Relaxed structures: YGaAlN3

In YGaAlN3, a fraction x of the Al atoms was replaced by In. Every composition used one cell of 12 atoms with 2 of these sites, and the atoms and the lattice relaxed.

YGaAlN3 (Cc), relaxed in PBE:
{"group": "Cc", "cell": {"a": 10.269, "b": 5.856, "c": 5.223, "beta": 90.03}, "sites": [["Al", "4a", 0.1737, 0.164, 0.0098], ["Ga", "4a", 0.325, 0.3322, 0.5105], ["N", "4a", 0.0043, 0.2989, 0.0752], ["N", "4a", 0.1884, 0.134, 0.6491], ["N", "4a", 0.308, 0.3533, 0.1358], ["Y", "4a", 0.0006, 0.3099, 0.5315]]}

Y2Ga2AlInN6 (P1), relaxed in PBE:
12
Lattice="5.2372 -3.0133 -0.0016 5.2243 2.9909 0.0078 0.0031 0.0084 5.3767" pbc="T T T"
Y 5.288 -1.102 0.134
Ga 1.784 -0.98 0.057
Al 3.426 1.961 0.056
N 5.177 1.194 0.474
N 8.52 0.801 0.58
N 2.007 0.874 0.773
Ga 1.818 0.993 2.744
In 8.641 0.97 2.764
Y 5.2 1.122 2.814
N 5.352 -1.092 3.177
N 8.513 -1.025 3.546
N 1.817 -0.807 3.479
